Relaxed structures: LaPdAs

In LaPdAs, one As atom in 8 was replaced by Zn, Ge or Sb. All runs used one cell of 24 atoms, in which the atoms and the lattice relaxed.

LaPdAs (P63/mmc), relaxed in r2SCAN (VASP):
{"group": "P6_3/mmc", "cell": {"a": 4.405, "c": 8.009}, "sites": [["As", "2c", "1/3", "2/3", 0.25], ["La", "2a", 0, 0, 0], ["Pd", "2d", "1/3", "2/3", 0.75]]}

LaPdAs (P63/mmc), relaxed in PBEsol (VASP):
{"group": "P6_3/mmc", "cell": {"a": 4.363, "c": 7.885}, "sites": [["As", "2c", "1/3", "2/3", 0.25], ["La", "2a", 0, 0, 0], ["Pd", "2d", "1/3", "2/3", 0.75]]}

Zn substituting for As in LaPdAs (P63/mmc), 1 in 8, relaxed in r2SCAN (VASP):
{"group": "P-6m2", "cell": {"a": 8.829, "c": 7.993}, "sites": [["As", "1e", "2/3", "1/3", 0], ["As", "3j", 0.166, 0.3321, 0], ["As", "3k", 0.5, 0, 0.5], ["La", "2h", "1/3", "2/3", 0.2475], ["La", "6n", 0.3365, 0.1683, 0.2506], ["Pd", "1a", 0, 0, 0], ["Pd", "1f", "2/3", "1/3", 0.5], ["Pd", "3j", 0.0016, 0.5008, 0], ["Pd", "3k", 0.1662, 0.3323, 0.5], ["Zn", "1b", 0, 0, 0.5]]}

Zn substituting for As in LaPdAs (P63/mmc), 1 in 8, relaxed in PBEsol (VASP):
{"group": "P-6m2", "cell": {"a": 8.739, "c": 7.88}, "sites": [["As", "1f", "2/3", "1/3", 0.5], ["As", "3j", 0.5005, 0.0011, 0], ["As", "3k", 0.1662, 0.3323, 0.5], ["La", "2h", "1/3", "2/3", 0.252], ["La", "6n", 0.3363, 0.1681, 0.25], ["Pd", "1b", 0, 0, 0.5], ["Pd", "1e", "2/3", "1/3", 0], ["Pd", "3j", 0.1675, 0.335, 0], ["Pd", "3k", 0.0011, 0.5006, 0.5], ["Zn", "1a", 0, 0, 0]]}

Ge substituting for As in LaPdAs (P63/mmc), 1 in 8, relaxed in r2SCAN (VASP):
{"group": "P-6m2", "cell": {"a": 8.794, "c": 8.066}, "sites": [["As", "1f", "2/3", "1/3", 0.5], ["As", "3j", 0.0008, 0.5004, 0], ["As", "3k", 0.167, 0.3339, 0.5], ["Ge", "1a", 0, 0, 0], ["La", "2h", "1/3", "2/3", 0.2501], ["La", "6n", 0.3316, 0.1658, 0.2494], ["Pd", "1b", 0, 0, 0.5], ["Pd", "1e", "2/3", "1/3", 0], ["Pd", "3j", 0.1659, 0.3317, 0], ["Pd", "3k", 0.0001, 0.5001, 0.5]]}

Ge substituting for As in LaPdAs (P63/mmc), 1 in 8, relaxed in PBEsol (VASP):
{"group": "P-6m2", "cell": {"a": 8.714, "c": 7.936}, "sites": [["As", "1e", "2/3", "1/3", 0], ["As", "3j", 0.1669, 0.3337, 0], ["As", "3k", 0.0006, 0.5003, 0.5], ["Ge", "1b", 0, 0, 0.5], ["La", "2h", "1/3", "2/3", 0.25], ["La", "6n", 0.3322, 0.1661, 0.2505], ["Pd", "1a", 0, 0, 0], ["Pd", "1f", "2/3", "1/3", 0.5], ["Pd", "3j", 0.0001, 0.5, 0], ["Pd", "3k", 0.1661, 0.3322, 0.5]]}

Sb substituting for As in LaPdAs (P63/mmc), 1 in 8, relaxed in r2SCAN (VASP):
{"group": "P-6m2", "cell": {"a": 8.867, "c": 8.048}, "sites": [["As", "1a", 0, 0, 0], ["As", "3j", 0.0003, 0.5002, 0], ["As", "3k", 0.3311, 0.1655, 0.5], ["La", "2i", "2/3", "1/3", 0.2506], ["La", "6n", 0.1639, 0.3277, 0.2464], ["Pd", "1b", 0, 0, 0.5], ["Pd", "1c", "1/3", "2/3", 0], ["Pd", "3j", 0.3334, 0.1667, 0], ["Pd", "3k", 0.506, 0.0119, 0.5], ["Sb", "1d", "1/3", "2/3", 0.5]]}

Sb substituting for As in LaPdAs (P63/mmc), 1 in 8, relaxed in PBEsol (VASP):
{"group": "P-6m2", "cell": {"a": 8.784, "c": 7.915}, "sites": [["As", "1b", 0, 0, 0.5], ["As", "3j", 0.1655, 0.3311, 0], ["As", "3k", 0.5003, 0.0005, 0.5], ["La", "2h", "1/3", "2/3", 0.2497], ["La", "6n", 0.3277, 0.1638, 0.2536], ["Pd", "1a", 0, 0, 0], ["Pd", "1f", "2/3", "1/3", 0.5], ["Pd", "3j", 0.0119, 0.5059, 0], ["Pd", "3k", 0.1668, 0.3336, 0.5], ["Sb", "1e", "2/3", "1/3", 0]]}
